Tetragonal Sn2Ge3SeTe4 from first principles

The starting structure is that of Ge5SeTe4 (I4/mmm), with 2/5 of the Ge replaced by Sn in one ordered arrangement.

VASP relaxed the cell in r2SCAN, with PBE PAW potentials (Ge_d, Se, Sn_d, Te), a 500 eV cutoff, Gaussian smearing of 0.1 eV. A copy was also relaxed with PBEsol (VASP), the machine-learned potential PET-OMat-S and LAK (VASP).

Computing times, on virtual CPUs of a shared AMD EPYC server
Method | k-points | One run
r2SCAN (VASP) | 7×7×7 | 3.9 min on 8 CPUs
PBEsol (VASP) | 7×7×7 | 4.2 min on 2 CPUs
LAK (VASP) | 7×7×7 | 5.8 min on 6 CPUs
TASK (VASP) | 7×7×7 | 3.4 min on 6 CPUs
CAM-B3LYP (VASP) | 4×4×4 | 26 min on 16 CPUs
HSE06 (VASP) | 4×4×4 | 35 min on 16 CPUs
PET-OMat-S | n/a | under 1 s on 1 CPU
One run is the wall time to compute the 10-atom cell from scratch, at fixed geometry with those k-points, plus any analysis of its bands, orbitals and charges, which differs between methods.

A machine-learned potential finds that this structure, once disturbed, distorts and gains at least 31 meV per atom.

Property | Method and value
Formation energy (eV/atom) | r2SCAN gives −0.087, PBEsol gives −0.152, PET-OMat-S gives −0.155, LAK gives 0.011
Volume per atom (Å³) | r2SCAN gives 28.25, PBEsol gives 27.19, PET-OMat-S gives 28.86, LAK gives 31.41

It has no band gap in r2SCAN. CAM-B3LYP typically makes a semiconductor's gap 2.5 eV too wide. The hybrid CAM-B3LYP in the program VASP disagrees on the band gap, giving 2.48 eV.

At 0 K, PET-OMat-S finds it unstable, with imaginary vibration at the zone centre (down to 109i cm⁻¹).

data_Sn2Ge3SeTe4
_symmetry_space_group_name_H-M 'I4/mmm'
_symmetry_Int_Tables_number 139
_cell_length_a 4.315
_cell_length_b 4.315
_cell_length_c 30.348
_cell_angle_alpha 90
_cell_angle_beta 90
_cell_angle_gamma 90
loop_
_atom_site_label
_atom_site_fract_x
_atom_site_fract_y
_atom_site_fract_z
Ge1 0 0 0.2038
Ge2 0 0 0
Se1 0 0 0.5
Sn1 0 0 0.4046
Te1 0 0 0.0985
Te2 0 0 0.2978

Sn has 1 Se at 2.90 and 5 Te at 3.05 to 3.24 Å.